Relaxed structures: YCuCoP2

Films of YCuCoP2 with (100) faces were cut to different thicknesses. Each has the bulk's composition, and bare surfaces. The in-plane lattice was held at the bulk's, and all atoms relaxed.

The (100) surface of YCuCoP2 (I-4m2), 3.9 Å film, relaxed in PBE (GPAW):
10
Lattice="3.8651 0 0 0 9.686 0 0 0 14.9326" pbc="T T F"
P 1.933 8.433 4.853
Cu 0 7.258 4.985
Co 1.933 7.145 6.641
Y 0 9.426 6.727
P 0 6.481 7.279
P 1.933 1.638 7.653
Y 1.933 4.583 8.206
Co 0 2.302 8.291
Cu 1.933 2.415 9.948
P 0 3.59 10.08

The (100) surface of YCuCoP2 (I-4m2), 5.8 Å film, relaxed in PBE (GPAW):
15
Lattice="3.8651 0 0 0 9.686 0 0 0 16.8651" pbc="T T F"
P 1.933 1.219 6.328
P 1.933 8.578 6.447
Cu 0 7.376 6.47
Y 1.933 4.819 6.648
Co 0 2.244 6.723
Cu 1.933 2.277 8.433
P 0 3.648 8.433
P 0 6.163 8.433
Co 1.933 7.289 8.433
Y 0 9.64 8.433
Co 0 2.244 10.142
Y 1.933 4.819 10.217
Cu 0 7.376 10.395
P 1.933 8.578 10.418
P 1.933 1.219 10.537

The (100) surface of YCuCoP2 (I-4m2), 7.7 Å film, relaxed in PBE (GPAW):
20
Lattice="3.8651 0 0 0 9.686 0 0 0 18.7977" pbc="T T F"
P 1.933 8.723 6.348
P 1.933 1.336 6.451
Cu 0 7.612 6.45
Y 1.933 4.474 6.644
Co 0 2.31 6.833
P 0 6.017 8.112
Co 1.933 7.237 8.234
Y 0 0.018 8.476
P 0 3.592 8.595
Cu 1.933 2.268 8.664
Cu 0 7.111 10.133
P 1.933 8.435 10.202
Y 1.933 4.861 10.322
Co 0 2.394 10.564
P 1.933 1.174 10.685
Co 1.933 7.153 11.965
Y 0 9.317 12.154
Cu 1.933 2.769 12.348
P 0 6.179 12.346
P 0 3.88 12.45
